Crystal record: Bi2Sb2STe5 (Cm)

The starting structure is that of Bi2Te3 (R-3m), with 1/2 of the Bi replaced by Sb and 1/6 of the Te replaced by S in one ordered arrangement.

Method
Structure relaxed by PBEsol in our DFT code. Also run on that structure: the hybrid HSE06@PBE (GPAW). Relaxed separately: the machine-learned potential PET-MAD-S 1.6.

Computing times, on virtual CPUs of a shared Intel Xeon (Granite Rapids) server
Method | k-points | One run
PBEsol (our DFT code) | 6×3×6 | 2.3 min on 2 CPUs
r2SCAN (our DFT code) | 6×3×6 | 4.6 min on 1 CPU
HSE06@PBE (GPAW) | 3×2×3 | not given
PET-MAD-S 1.6 | n/a | under 1 s on 1 CPU
One run is the wall time to compute the 10-atom cell from scratch, at fixed geometry with those k-points, plus any analysis of its bands, orbitals and charges, which differs between methods.

Spin-orbit coupling is left out of the properties listed below, though the crystal holds Bi and Te. The formation energy's elemental references include the S8 molecule.

Structure
data_Bi2Sb2STe5
_symmetry_space_group_name_H-M 'Cm'
_symmetry_Int_Tables_number 8
_cell_length_a 20.2
_cell_length_b 4.256
_cell_length_c 7.355
_cell_angle_alpha 90
_cell_angle_beta 97.15
_cell_angle_gamma 90
loop_
_atom_site_label
_atom_site_fract_x
_atom_site_fract_y
_atom_site_fract_z
S1 0.3337 0 0.1075
Sb1 0.3939 0 0.8133
Sb2 0.8986 0 0.2886
Te1 0.8124 0 0.6045
Te2 0.9955 0 0.9943
Te3 0.6885 0 0.9025
Te4 0.4912 0 0.4984
Te5 0.1882 0 0.3902
Bi1 0.102 0 0.6995
Bi2 0.5959 0 0.2012

Bi has 6 Te at 3.03 to 3.30 Å.

Properties
Method | Band gap (eV) | Formation energy (eV/atom) | Volume per atom (Å³) | Highest TO phonon at Γ (cm⁻¹)
PBEsol | 0.10 | −0.172 | 31.37 | 212
HSE06@PBE | 0.30 | n/a | n/a | n/a
PET-MAD-S 1.6 | n/a | −0.211 | 33.90 | 233

The PBEsol gap is so narrow that the bands may be crossed or inverted.

Stability
At 0 K, PBEsol finds no imaginary vibration at the zone centre, though PET-MAD-S 1.6 finds it unstable, with imaginary vibration at the zone centre (down to 34i cm⁻¹).